Relaxed structures from a DFT study of Ge on Te's site in Te (P3121)

They can include metastable forms and reference structures, such as a clean host or a free molecule. Learned potentials proposed many of the starting structures, and made any amorphous part.

A periodic cell (GeTe53, charge -2), relaxed in r2SCAN+rVV10:
54
Lattice="-13.4167 0 0 -6.7084 -11.6192 0 -6.7084 3.8731 11.8911" pbc="T T T"
Te -14.024 -8.782 0.006
Te -9.526 -8.789 0.029
Te -7.318 -4.967 0.029
Te -9.564 -1.056 0.006
Te -5.005 -1.051 0.029
Te -13.875 -1.045 0.149
Te -18.546 -9.21 0.294
Te -10.026 -3.746 1.928
Te -16.755 -7.839 2.029
Te -12.246 -7.705 1.983
Te -7.778 -7.707 2.031
Te -14.484 -3.896 1.968
Te -5.53 -3.888 1.998
Ge -12.094 0.014 2.001
Te -7.765 0.016 1.978
Te -3.153 0.015 1.997
Te -11.788 -2.415 3.656
Te -13.877 1.027 3.846
Te -13.997 -6.664 3.934
Te -16.197 -2.859 3.945
Te -7.279 -2.834 3.946
Te -4.987 1.046 3.921
Te -9.525 1.054 3.92
Te -18.485 -6.77 3.987
Te -9.576 -6.616 3.971
Te -14.022 -8.801 5.947
Te -11.806 -4.76 5.895
Te -9.6 -1.082 5.909
Te -18.46 -1.02 5.948
Te -13.995 -1.013 5.929
Te -18.543 -8.887 5.962
Te -9.589 -8.741 5.962
Te -20.734 -4.923 5.965
Te -16.2 -4.922 5.981
Te -16.703 -7.773 7.935
Te -12.247 -7.751 7.938
Te -21.248 -7.693 7.944
Te -18.929 -3.854 7.935
Te -14.346 -3.873 7.947
Te -10.115 -3.851 7.929
Te -12.249 0.021 7.947
Te -7.825 -0.027 7.922
Te -16.693 0.058 7.933
Te -13.971 -6.767 9.943
Te -22.991 -6.654 9.919
Te -18.429 -6.734 9.898
Te -16.168 -2.853 9.877
Te -20.699 -2.815 9.877
Te -14.001 1.047 9.9
Te -9.554 0.981 9.896
Te -18.505 1.122 9.87
Te -11.807 -2.985 9.961
Te -9.614 -1.135 11.866
Te -18.491 -0.993 11.859

A periodic cell (GeTe53), relaxed in r2SCAN+rVV10:
54
Lattice="-13.4167 0 0 -6.7084 -11.6192 0 -6.7084 3.8731 11.8911" pbc="T T T"
Te -14.039 -8.775 0.001
Te -9.554 -8.771 0.001
Te -11.807 -4.909 0.002
Te -7.307 -4.925 0.006
Te -5.05 -1.034 0.012
Te -18.47 -8.874 0.089
Te -9.592 -1.05 0.096
Te -13.866 -0.933 0.12
Ge -12.116 0.438 1.674
Te -16.695 -7.73 2.026
Te -12.255 -7.717 1.975
Te -7.769 -7.705 1.98
Te -14.517 -3.859 1.973
Te -10.001 -3.86 1.99
Te -5.518 -3.863 1.985
Te -7.723 0.019 2.01
Te -3.253 0.031 1.994
Te -14.015 -6.685 3.937
Te -9.529 -6.679 3.918
Te -16.246 -2.832 3.94
Te -11.765 -2.842 3.927
Te -7.282 -2.844 3.945
Te -13.759 0.85 3.869
Te -9.525 1.004 3.919
Te -5.043 1.043 3.938
Te -18.482 -6.727 3.952
Te -18.539 -8.867 5.925
Te -14.07 -8.817 5.916
Te -9.548 -8.806 5.926
Te -11.81 -4.943 5.942
Te -16.283 -4.926 5.959
Te -7.338 -4.936 5.957
Te -13.997 -1.096 5.973
Te -9.578 -1.091 5.971
Te -5.091 -1.047 5.964
Te -21.213 -7.738 7.919
Te -16.747 -7.729 7.919
Te -12.257 -7.742 7.88
Te -18.968 -3.848 7.93
Te -14.491 -3.826 7.945
Te -10.057 -3.837 7.947
Te -7.808 0.033 7.936
Te -16.729 0.05 7.929
Te -12.24 0.052 7.953
Te -11.837 -2.793 9.845
Te -22.948 -6.721 9.909
Te -18.469 -6.688 9.881
Te -13.962 -6.724 9.906
Te -20.727 -2.796 9.876
Te -16.252 -2.792 9.884
Te -18.501 1.085 9.904
Te -14.022 1.095 9.907
Te -9.566 1.077 9.882
Te -9.61 -1.044 11.857

A periodic cell (GeTe53, charge -1, net moment 1 μB), relaxed in r2SCAN+rVV10:
54
Lattice="-13.4167 0 0 -6.7084 -11.6192 0 -6.7084 3.8731 11.8911" pbc="T T T"
Te -14.026 -8.774 0.014
Te -9.531 -8.78 0.028
Te -7.319 -4.972 0.033
Te -5.032 -1.057 0.029
Te -9.563 -1.045 0.039
Te -13.867 -1.042 0.138
Te -18.552 -9.159 0.291
Te -10.014 -3.763 1.933
Te -16.741 -7.821 2.044
Te -12.258 -7.699 1.989
Te -7.779 -7.694 2.034
Te -14.492 -3.907 1.972
Te -5.532 -3.892 1.999
Ge -12.124 0.019 1.966
Te -7.752 0.02 1.994
Te -3.224 0.014 1.997
Te -11.788 -2.449 3.668
Te -14.004 -6.651 3.943
Te -16.205 -2.859 3.945
Te -13.841 1.045 3.877
Te -9.512 1.057 3.929
Te -5.018 1.053 3.942
Te -18.482 -6.746 3.993
Te -9.568 -6.604 3.972
Te -7.274 -2.837 3.954
Te -14.03 -8.799 5.945
Te -11.8 -4.762 5.901
Te -9.591 -1.088 5.918
Te -13.987 -1.004 5.929
Te -18.527 -8.863 5.976
Te -9.57 -8.747 5.954
Te -20.737 -4.922 5.974
Te -16.202 -4.915 5.984
Te -18.478 -1.034 5.954
Te -12.262 -7.747 7.919
Te -14.349 -3.86 7.949
Te -10.107 -3.856 7.936
Te -18.931 -3.85 7.94
Te -7.822 -0.031 7.924
Te -16.708 0.051 7.924
Te -16.708 -7.759 7.951
Te -21.239 -7.693 7.953
Te -12.252 0.026 7.954
Te -22.974 -6.651 9.928
Te -18.444 -6.72 9.903
Te -20.703 -2.807 9.882
Te -16.169 -2.845 9.879
Te -14.001 1.044 9.919
Te -9.546 0.977 9.902
Te -18.505 1.11 9.884
Te -13.949 -6.744 9.956
Te -11.795 -2.965 9.958
Te -9.617 -1.148 11.873
Te -18.496 -1.005 11.868

A periodic cell (GeTe53), relaxed in r2SCAN+rVV10:
54
Lattice="-13.4167 0 0 -6.7084 -11.6192 0 -6.7084 3.8731 11.8911" pbc="T T T"
Te -14.032 -8.765 0.017
Te -9.557 -8.759 0.017
Te -11.811 -4.9 0.019
Te -7.307 -4.923 0.031
Te -5.052 -1.019 0.03
Te -18.465 -8.849 0.086
Te -9.607 -1.029 0.131
Te -13.855 -0.93 0.119
Ge -12.084 0.429 1.64
Te -16.686 -7.725 2.04
Te -12.245 -7.707 1.991
Te -7.778 -7.705 2.002
Te -14.506 -3.853 1.997
Te -10.011 -3.851 2.011
Te -5.518 -3.856 2.008
Te -7.72 0.032 2.035
Te -3.257 0.037 2.01
Te -9.53 -6.667 3.935
Te -13.703 0.786 3.866
Te -9.511 1.027 3.948
Te -5.049 1.053 3.947
Te -18.474 -6.736 3.969
Te -14.008 -6.684 3.958
Te -16.241 -2.833 3.965
Te -11.771 -2.846 3.956
Te -7.288 -2.835 3.961
Te -18.534 -8.878 5.936
Te -22.957 -8.807 5.935
Te -14.056 -8.812 5.941
Te -16.29 -4.927 5.979
Te -11.808 -4.95 5.968
Te -7.342 -4.927 5.973
Te -13.987 -1.12 6.001
Te -9.572 -1.07 5.992
Te -5.098 -1.039 5.978
Te -21.223 -7.736 7.933
Te -16.752 -7.723 7.932
Te -12.234 -7.738 7.902
Te -18.979 -3.833 7.947
Te -16.736 0.055 7.941
Te -14.499 -3.824 7.971
Te -10.047 -3.837 7.963
Te -12.23 0.046 7.98
Te -7.804 0.042 7.962
Te -22.949 -6.704 9.925
Te -18.474 -6.679 9.889
Te -13.956 -6.716 9.912
Te -20.733 -2.783 9.897
Te -16.262 -2.78 9.906
Te -11.834 -2.788 9.857
Te -18.504 1.097 9.921
Te -14.019 1.089 9.932
Te -9.565 1.091 9.906
Te -9.6 -1.028 11.883

A periodic cell (GeTe53), relaxed in r2SCAN+rVV10:
54
Lattice="-13.4167 0 0 -6.7084 -11.6192 0 -6.7084 3.8731 11.8911" pbc="T T T"
Te -14.039 -8.793 0.024
Te -9.54 -8.795 0.014
Te -16.308 -5.052 0.019
Te -7.32 -5.016 0.042
Te -5.095 -1.093 0.044
Te -13.778 -1.063 0.095
Te -9.63 -1.015 0.101
Te -18.475 -9.086 0.228
Ge -11.798 -0.081 1.665
Te -10.041 -3.831 1.95
Te -12.282 -7.716 2.002
Te -7.837 -7.685 2.037
Te -14.491 -3.912 1.988
Te -5.522 -3.912 2.009
Te -3.347 0.009 2.018
Te -16.68 -7.796 2.07
Te -7.745 0.028 2.058
Te -11.782 -2.366 3.587
Te -9.633 -6.474 3.9
Te -18.46 -6.717 3.99
Te -14.023 -6.653 3.953
Te -16.233 -2.857 3.951
Te -7.277 -2.856 3.959
Te -5.124 1.016 3.97
Te -9.504 1.067 3.976
Te -14.337 1.33 4.346
Te -9.563 -8.768 5.942
Te -11.792 -4.758 5.885
Te -9.593 -1.097 5.935
Te -18.452 -8.778 6.048
Te -14.075 -8.827 5.964
Te -20.724 -4.934 5.974
Te -16.203 -4.908 5.979
Te -18.521 -1.107 5.986
Te -14.056 -0.937 6.021
Te -12.257 -7.813 7.904
Te -14.351 -3.877 7.934
Te -10.078 -3.897 7.924
Te -7.82 -0.056 7.949
Te -16.718 -0.036 7.948
Te -21.163 -7.703 8.016
Te -16.658 -7.738 7.987
Te -18.921 -3.873 7.96
Te -12.189 0.013 7.983
Te -18.486 -6.725 9.913
Te -22.999 -6.626 9.899
Te -20.711 -2.825 9.891
Te -16.185 -2.844 9.866
Te -9.559 0.938 9.923
Te -13.986 0.967 9.93
Te -18.521 1.082 9.895
Te -13.903 -6.764 9.97
Te -11.77 -2.985 9.958
Te -18.54 -1.069 11.873

A periodic cell (GeTe116, charge -2), relaxed in r2SCAN+rVV10:
117
Lattice="11.1806 11.6192 5.9455 -11.1806 11.6192 -5.9455 -6.7084 11.6192 11.8911" pbc="T T T"
Ge -9.839 11.622 -3.967
Te -7.765 15.384 -3.901
Te -5.07 8.798 -1.989
Te -7.29 12.673 -1.995
Te -5.063 16.524 -1.985
Te -9.547 16.481 -1.949
Te -5.063 6.727 -0.002
Te -0.584 6.677 0.009
Te -7.325 10.573 -0.024
Te -2.825 10.584 0.005
Te -9.574 14.388 0.005
Te -5.069 14.438 0.001
Te -0.587 14.456 0.004
Te -11.769 18.331 0.014
Te -7.291 18.325 0.005
Te -2.838 18.319 0.002
Te -0.46 22.225 0.118
Te 3.409 19.458 1.921
Te -1.029 3.847 2.002
Te -3.276 7.748 1.976
Te 1.199 7.715 1.982
Te -5.542 11.591 1.975
Te -1.053 11.617 1.987
Te 3.423 11.614 1.988
Te -12.263 15.484 1.988
Te -7.78 15.453 1.981
Te -3.281 15.479 1.979
Te 1.18 15.508 1.985
Te -14.497 19.388 1.991
Te -9.987 19.367 1.99
Te -5.508 19.359 1.978
Te -1.032 19.378 1.972
Te -3.169 23.227 1.988
Te 1.649 20.824 3.653
Te -0.463 24.249 3.846
Te -2.841 4.913 3.972
Te -5.065 8.793 3.951
Te -0.586 8.773 3.965
Te 3.883 8.768 3.958
Te -7.31 12.638 3.967
Te -2.836 12.671 3.959
Te 1.639 12.672 3.963
Te 6.133 12.654 3.974
Te -9.528 16.514 3.971
Te -5.071 16.523 3.952
Te -0.591 16.562 3.96
Te 3.811 16.613 3.994
Te -11.784 20.422 3.963
Te -7.297 20.418 3.958
Te -2.813 20.38 3.96
Te -5.012 24.239 3.957
Te -2.829 10.601 5.949
Te 1.664 10.598 5.947
Te -0.592 14.48 5.948
Te 3.867 14.503 5.946
Te 1.589 18.469 5.878
Te -9.522 22.23 5.926
Te -0.556 22.221 5.887
Te -7.289 26.081 5.942
Te -7.301 10.57 5.954
Te 6.17 10.596 5.968
Te -9.504 14.477 5.975
Te -5.076 14.46 5.952
Te 8.374 14.456 5.959
Te -11.759 18.34 5.952
Te -7.279 18.346 5.958
Te -2.826 18.292 5.952
Te -14 22.181 5.959
Te -5.05 22.168 5.959
Te -2.866 26.087 5.957
Te -5.524 11.616 7.945
Te -1.068 11.64 7.933
Te 3.446 11.644 7.915
Te 1.189 15.48 7.925
Te 5.663 15.498 7.926
Te -1.001 19.314 7.898
Te 3.363 19.347 7.87
Te -9.976 19.368 7.928
Te -5.499 19.369 7.935
Te -12.215 23.227 7.926
Te -7.741 23.232 7.919
Te -3.249 23.208 7.922
Te 1.184 23.216 7.918
Te -9.988 27.099 7.926
Te -5.498 27.102 7.916
Te -7.695 15.512 7.96
Te -3.34 15.487 7.98
Te -2.859 12.663 9.934
Te 1.64 12.707 9.876
Te -9.52 16.534 9.914
Te -0.604 16.508 9.898
Te 3.871 16.546 9.897
Te -2.806 20.339 9.894
Te -7.285 20.391 9.906
Te 1.62 20.385 9.896
Te -5.04 24.248 9.906
Te -9.526 24.273 9.905
Te -0.593 24.266 9.913
Te -7.301 28.139 9.9
Te -2.844 28.175 9.917
Te -5.115 32.086 9.916
Te -7.273 12.622 9.967
Te -5.122 16.391 9.969
Te -0.599 14.44 11.896
Te -2.879 18.263 11.863
Te 1.618 18.302 11.881
Te 6.118 18.351 11.89
Te -5.058 22.194 11.898
Te -0.583 22.201 11.904
Te -2.822 26.105 11.909
Te -5.087 29.994 11.868
Te -5.064 14.042 12.194
Te -1.071 19.316 13.859
Te 3.383 19.343 13.872
Te 1.206 23.228 13.889
Te -1.08 27.148 13.902
Te 1.605 20.371 15.849

A periodic cell (GeTe116), relaxed in r2SCAN+rVV10:
117
Lattice="11.1806 11.6192 5.9455 -11.1806 11.6192 -5.9455 -6.7084 11.6192 11.8911" pbc="T T T"
Ge -9.819 11.484 -3.807
Te -7.312 12.73 -2.057
Te -5.077 8.836 -1.995
Te -9.545 16.557 -1.975
Te -5.066 16.569 -1.988
Te -7.341 10.639 -0.056
Te -0.597 6.738 0.017
Te -5.068 6.762 -0.012
Te -2.831 10.619 -0.003
Te -9.571 14.457 -0.023
Te -5.077 14.474 -0.021
Te -0.601 14.472 0.017
Te -7.299 18.341 0.018
Te -2.851 18.333 0.009
Te -11.774 18.355 0.012
Te -0.441 22.29 0.13
Te 3.435 19.464 1.902
Te -1.055 3.917 1.998
Te 3.44 3.91 1.992
Te -3.292 7.801 1.968
Te 1.2 7.756 1.99
Te -5.555 11.63 1.957
Te -1.046 11.636 1.98
Te 3.425 11.639 1.994
Te -12.268 15.515 1.986
Te -7.775 15.484 1.981
Te -3.297 15.499 1.973
Te 1.18 15.51 1.988
Te -14.509 19.41 1.98
Te -9.989 19.379 1.991
Te -5.512 19.36 2.004
Te -1.05 19.382 1.966
Te -3.19 23.262 1.977
Te 1.66 20.77 3.688
Te -5.09 8.838 3.943
Te -5.027 24.287 3.949
Te -0.449 24.253 3.884
Te -2.851 4.948 3.982
Te -0.59 8.799 3.964
Te 3.877 8.801 3.986
Te -7.316 12.671 3.961
Te -2.834 12.682 3.958
Te 1.64 12.682 3.968
Te 6.129 12.684 3.979
Te -9.539 16.545 3.961
Te -5.071 16.538 3.96
Te -0.596 16.576 3.959
Te 3.838 16.605 3.977
Te -11.777 20.439 3.963
Te -7.292 20.394 3.989
Te -2.816 20.433 3.954
Te -2.84 10.602 5.939
Te -5.08 14.461 5.945
Te -0.617 14.485 5.933
Te 3.877 14.517 5.933
Te -11.768 18.36 5.945
Te -2.815 18.365 5.942
Te -13.996 22.232 5.927
Te -5.035 22.232 5.942
Te -9.529 22.262 5.93
Te -0.553 22.263 5.931
Te -7.31 26.116 5.949
Te -7.313 10.597 5.961
Te 1.655 10.602 5.958
Te 6.166 10.62 5.962
Te -9.544 14.487 5.966
Te 8.353 14.501 5.965
Te -7.297 18.326 5.976
Te 1.559 18.406 5.978
Te -2.878 26.12 5.96
Te -5.522 11.621 7.945
Te -1.05 11.621 7.91
Te 3.455 11.628 7.922
Te -3.312 15.509 7.933
Te 1.172 15.526 7.887
Te 5.654 15.535 7.926
Te -9.995 19.405 7.922
Te -1.008 19.415 7.9
Te 3.346 19.352 7.901
Te -12.211 23.283 7.882
Te -7.742 23.267 7.913
Te -3.259 23.267 7.919
Te 1.193 23.28 7.931
Te -5.52 27.127 7.926
Te -9.987 27.158 7.907
Te -7.747 15.47 7.958
Te -5.502 19.338 7.965
Te -2.817 12.687 9.893
Te 1.65 12.703 9.869
Te -5.081 16.47 9.94
Te -9.536 16.558 9.918
Te -0.605 16.58 9.874
Te 3.859 16.583 9.891
Te -7.291 20.417 9.914
Te -2.811 20.436 9.902
Te 1.615 20.439 9.911
Te -9.522 24.307 9.895
Te -5.059 24.293 9.908
Te -0.595 24.324 9.92
Te -7.311 28.159 9.911
Te -2.853 28.203 9.914
Te -5.118 32.105 9.914
Te -7.266 12.651 9.963
Te -0.581 14.507 11.869
Te -2.798 18.375 11.889
Te 1.621 18.352 11.893
Te 6.094 18.385 11.883
Te -5.06 22.228 11.903
Te -0.581 22.252 11.907
Te -2.834 26.125 11.9
Te -5.08 30.005 11.87
Te -5.043 14.392 11.974
Te -1.027 19.394 13.899
Te 3.391 19.37 13.891
Te 1.21 23.265 13.895
Te -1.074 27.16 13.895
Te 1.625 20.411 15.871

A periodic cell (GeTe116, charge -1, net moment 1 μB), relaxed in r2SCAN+rVV10:
117
Lattice="11.1806 11.6192 5.9455 -11.1806 11.6192 -5.9455 -6.7084 11.6192 11.8911" pbc="T T T"
Ge -9.83 11.603 -3.961
Te -7.748 15.408 -3.901
Te -5.066 8.8 -1.988
Te -7.291 12.688 -2
Te -9.546 16.494 -1.954
Te -5.063 16.536 -1.98
Te -5.054 6.726 -0.004
Te -0.586 6.693 0.015
Te -7.312 10.593 -0.021
Te -2.816 10.591 0.004
Te -9.571 14.401 0
Te -5.066 14.447 -0.002
Te -0.588 14.459 0.013
Te -11.768 18.333 0.015
Te -7.293 18.317 0.01
Te -2.836 18.317 0.006
Te -0.463 22.236 0.117
Te 3.432 19.437 1.926
Te -1.036 3.861 1.999
Te 1.207 7.717 1.986
Te -3.28 7.757 1.978
Te -5.528 11.604 1.979
Te -1.04 11.616 1.988
Te 3.433 11.608 1.995
Te -12.257 15.487 1.988
Te -7.773 15.451 1.983
Te -3.28 15.48 1.979
Te 1.189 15.5 1.99
Te -5.504 19.341 1.99
Te -14.496 19.389 1.994
Te -9.98 19.362 1.99
Te -1.036 19.372 1.976
Te -3.178 23.224 1.988
Te 1.671 20.782 3.681
Te -0.457 24.257 3.841
Te -2.841 4.921 3.978
Te -5.072 8.8 3.952
Te -0.581 8.771 3.965
Te 3.881 8.765 3.969
Te -7.306 12.643 3.969
Te 6.134 12.645 3.978
Te -2.825 12.668 3.963
Te 1.646 12.666 3.965
Te -9.524 16.517 3.967
Te -5.068 16.516 3.957
Te -0.587 16.561 3.961
Te 3.846 16.583 3.979
Te -11.776 20.418 3.966
Te -7.287 20.393 3.969
Te -2.817 20.395 3.955
Te -5.016 24.241 3.957
Te -2.82 10.598 5.949
Te 1.664 10.589 5.95
Te -0.594 14.483 5.945
Te 3.877 14.49 5.944
Te -11.754 18.336 5.95
Te -2.818 18.315 5.95
Te 1.588 18.474 5.892
Te -9.521 22.235 5.933
Te -0.546 22.249 5.886
Te -7.302 10.571 5.956
Te 6.168 10.585 5.967
Te -5.075 14.446 5.952
Te -9.511 14.472 5.97
Te 8.372 14.457 5.96
Te -7.28 18.328 5.97
Te -13.994 22.175 5.967
Te -5.04 22.183 5.958
Te -7.29 26.087 5.95
Te -2.861 26.095 5.959
Te -5.518 11.603 7.946
Te -1.052 11.627 7.933
Te 3.456 11.616 7.921
Te 1.189 15.511 7.906
Te 5.667 15.493 7.929
Te 3.362 19.346 7.874
Te -9.976 19.37 7.928
Te -1.011 19.353 7.904
Te -12.212 23.241 7.926
Te -7.739 23.241 7.923
Te -3.247 23.219 7.923
Te 1.193 23.231 7.917
Te -9.983 27.12 7.923
Te -5.495 27.097 7.926
Te -7.702 15.475 7.959
Te -3.337 15.489 7.975
Te -5.495 19.33 7.959
Te -2.84 12.647 9.934
Te 1.65 12.687 9.88
Te -9.519 16.526 9.916
Te -0.601 16.53 9.893
Te 3.874 16.546 9.899
Te -7.285 20.388 9.916
Te -2.814 20.362 9.906
Te 1.62 20.398 9.899
Te -9.522 24.282 9.908
Te -5.042 24.252 9.909
Te -0.588 24.276 9.911
Te -7.297 28.139 9.908
Te -2.839 28.175 9.919
Te -5.113 32.078 9.924
Te -7.272 12.615 9.96
Te -5.11 16.393 9.958
Te -0.586 14.462 11.889
Te -2.843 18.291 11.884
Te 1.623 18.315 11.884
Te 6.117 18.354 11.892
Te -5.054 22.195 11.905
Te -0.577 22.21 11.9
Te -2.817 26.1 11.905
Te -5.08 29.985 11.878
Te -5.045 14.104 12.161
Te -1.048 19.332 13.877
Te 3.392 19.341 13.879
Te 1.207 23.227 13.889
Te -1.057 27.13 13.896
Te 1.613 20.371 15.856

A periodic cell (GeTe53), relaxed in HSE06:
54
Lattice="-13.4167 0 0 -6.7084 -11.6192 0 -6.7084 3.8731 11.8911" pbc="T T T"
Te -14.024 -8.764 0.018
Te -9.521 -8.768 0.006
Te -16.291 -5.029 0.028
Te -5.072 -1.055 0.043
Te -7.302 -4.977 0.053
Te -13.75 -1.052 0.061
Te -9.624 -0.979 0.105
Te -18.458 -9.082 0.221
Ge -11.79 -0.085 1.647
Te -12.317 -7.726 1.995
Te -7.874 -7.679 2.014
Te -14.53 -3.921 1.976
Te -5.556 -3.911 2.014
Te -10.078 -3.823 1.952
Te -3.37 0.011 2.007
Te -16.726 -7.825 2.073
Te -7.805 0.026 2.062
Te -11.768 -2.347 3.561
Te -9.619 -6.494 3.872
Te -18.442 -6.756 3.998
Te -14.017 -6.706 3.957
Te -16.211 -2.897 3.951
Te -7.27 -2.88 3.96
Te -9.501 1.026 4.004
Te -5.103 0.991 3.955
Te -14.385 1.365 4.419
Te -9.532 -8.729 5.917
Te -11.761 -4.72 5.889
Te -14.052 -8.8 5.958
Te -20.694 -4.893 5.973
Te -16.171 -4.885 5.982
Te -18.494 -1.059 5.972
Te -9.582 -1.079 5.956
Te -14.052 -0.882 6.048
Te -18.429 -8.739 6.061
Te -12.28 -7.818 7.894
Te -14.364 -3.882 7.927
Te -10.106 -3.913 7.927
Te -7.859 -0.059 7.947
Te -16.762 -0.025 7.947
Te -21.202 -7.706 8.007
Te -16.68 -7.735 8.001
Te -18.951 -3.872 7.951
Te -12.241 0.017 8.007
Te -18.476 -6.754 9.92
Te -13.856 -6.808 9.948
Te -23.003 -6.658 9.886
Te -20.687 -2.86 9.891
Te -16.152 -2.886 9.87
Te -9.557 0.896 9.925
Te -18.509 1.042 9.896
Te -11.752 -3.039 9.96
Te -13.984 0.949 9.962
Te -18.507 -1.033 11.877

A periodic cell (GeTe53, charge -1, net moment 1 μB), relaxed in HSE06:
54
Lattice="-13.4167 0 0 -6.7084 -11.6192 0 -6.7084 3.8731 11.8911" pbc="T T T"
Te -14.01 -8.744 0.014
Te -9.506 -8.747 0.024
Te -7.303 -4.934 0.034
Te -9.544 -1.002 0.041
Te -5.018 -1.028 0.032
Te -13.848 -1.023 0.11
Te -18.537 -9.165 0.305
Te -10.052 -3.741 1.919
Te -12.285 -7.697 1.984
Te -7.817 -7.689 2.029
Te -14.533 -3.917 1.964
Te -5.563 -3.895 2.002
Ge -12.155 0.021 1.963
Te -7.784 0.017 1.993
Te -3.261 0.013 1.994
Te -16.786 -7.845 2.058
Te -11.781 -2.454 3.665
Te -14.002 -6.694 3.941
Te -13.818 1.025 3.902
Te -9.499 1.013 3.937
Te -5.006 1.026 3.937
Te -18.469 -6.778 3.998
Te -9.559 -6.625 3.968
Te -16.189 -2.89 3.951
Te -7.268 -2.864 3.955
Te -14.01 -8.766 5.946
Te -11.788 -4.714 5.904
Te -9.573 -1.059 5.934
Te -13.961 -0.97 5.928
Te -18.495 -8.827 5.984
Te -9.56 -8.702 5.955
Te -20.707 -4.891 5.969
Te -16.175 -4.885 5.986
Te -18.457 -1.002 5.951
Te -21.262 -7.694 7.947
Te -12.292 -7.742 7.918
Te -18.96 -3.85 7.938
Te -14.379 -3.859 7.947
Te -10.133 -3.856 7.936
Te -7.849 -0.032 7.923
Te -16.738 0.056 7.917
Te -16.736 -7.762 7.955
Te -12.29 0.023 7.952
Te -13.932 -6.778 9.949
Te -22.964 -6.684 9.919
Te -18.43 -6.744 9.911
Te -16.152 -2.869 9.883
Te -20.683 -2.838 9.887
Te -9.551 0.934 9.894
Te -13.989 1.012 9.923
Te -18.479 1.077 9.882
Te -11.785 -3.011 9.958
Te -9.601 -1.13 11.879
Te -18.473 -0.973 11.866

A periodic cell (GeTe53, charge -2), relaxed in HSE06:
54
Lattice="-13.4167 0 0 -6.7084 -11.6192 0 -6.7084 3.8731 11.8911" pbc="T T T"
Te -14.007 -8.753 0.004
Te -9.499 -8.756 0.024
Te -7.298 -4.928 0.029
Te -9.543 -1.01 0.002
Te -4.981 -1.023 0.032
Te -13.868 -1.024 0.124
Te -18.53 -9.223 0.31
Te -10.059 -3.725 1.914
Te -16.798 -7.864 2.044
Te -12.277 -7.705 1.979
Te -7.815 -7.702 2.031
Te -14.525 -3.907 1.96
Te -5.563 -3.89 1.999
Ge -12.116 0.011 2.001
Te -7.803 0.012 1.977
Te -3.187 0.014 1.996
Te -11.779 -2.408 3.646
Te -13.989 -6.706 3.938
Te -16.179 -2.891 3.949
Te -13.869 1.002 3.868
Te -9.511 1.013 3.933
Te -4.967 1.02 3.925
Te -18.475 -6.802 3.994
Te -9.562 -6.633 3.972
Te -7.266 -2.861 3.952
Te -14.001 -8.774 5.948
Te -11.793 -4.715 5.897
Te -9.588 -1.057 5.925
Te -18.435 -0.988 5.944
Te -13.975 -0.983 5.928
Te -18.517 -8.857 5.968
Te -9.58 -8.687 5.97
Te -20.71 -4.889 5.966
Te -16.168 -4.892 5.982
Te -16.736 -7.779 7.935
Te -21.271 -7.688 7.942
Te -12.29 -7.746 7.934
Te -18.956 -3.853 7.93
Te -14.369 -3.871 7.945
Te -10.146 -3.851 7.929
Te -12.289 0.019 7.938
Te -7.852 -0.031 7.915
Te -16.728 0.064 7.924
Te -18.412 -6.761 9.905
Te -13.956 -6.797 9.942
Te -22.986 -6.684 9.904
Te -16.147 -2.877 9.878
Te -20.68 -2.845 9.878
Te -9.551 0.936 9.885
Te -13.984 1.013 9.902
Te -18.485 1.092 9.866
Te -11.792 -3.029 9.963
Te -9.598 -1.118 11.869
Te -18.472 -0.956 11.858

A periodic cell (GeTe53), relaxed in DD-RSH-CAM:
54
Lattice="-13.4167 0 0 -6.7084 -11.6192 0 -6.7084 3.8731 11.8911" pbc="T T T"
Te -14.039 -8.781 0.027
Te -9.533 -8.79 0.013
Te -16.305 -5.041 0.023
Te -7.317 -4.998 0.046
Te -5.08 -1.085 0.039
Te -13.744 -1.072 0.058
Te -9.634 -1.004 0.099
Te -18.458 -9.086 0.212
Ge -11.799 -0.077 1.674
Te -12.29 -7.713 1.996
Te -7.849 -7.683 2.034
Te -14.503 -3.911 1.986
Te -5.536 -3.912 2.015
Te -10.051 -3.83 1.952
Te -3.363 0.008 2.022
Te -16.704 -7.81 2.075
Te -7.766 0.027 2.058
Te -11.769 -2.372 3.588
Te -14.027 -6.676 3.949
Te -9.628 -6.486 3.897
Te -18.453 -6.726 3.999
Te -16.223 -2.868 3.954
Te -7.274 -2.861 3.965
Te -5.116 1.013 3.971
Te -9.493 1.055 3.993
Te -14.35 1.342 4.378
Te -9.547 -8.755 5.933
Te -11.784 -4.756 5.892
Te -9.593 -1.084 5.949
Te -14.063 -8.816 5.964
Te -20.715 -4.922 5.97
Te -16.189 -4.903 5.978
Te -18.508 -1.089 5.98
Te -14.066 -0.911 6.043
Te -18.452 -8.767 6.052
Te -12.264 -7.824 7.91
Te -18.934 -3.871 7.95
Te -14.36 -3.875 7.929
Te -10.083 -3.902 7.923
Te -7.828 -0.057 7.945
Te -16.736 -0.027 7.943
Te -21.182 -7.698 8.009
Te -16.667 -7.739 7.987
Te -12.209 0.016 7.987
Te -18.485 -6.735 9.912
Te -22.994 -6.638 9.894
Te -11.768 -2.99 9.948
Te -16.176 -2.855 9.869
Te -20.696 -2.834 9.894
Te -9.575 0.909 9.905
Te -13.982 0.96 9.934
Te -18.513 1.052 9.888
Te -13.892 -6.767 9.959
Te -18.531 -1.049 11.879
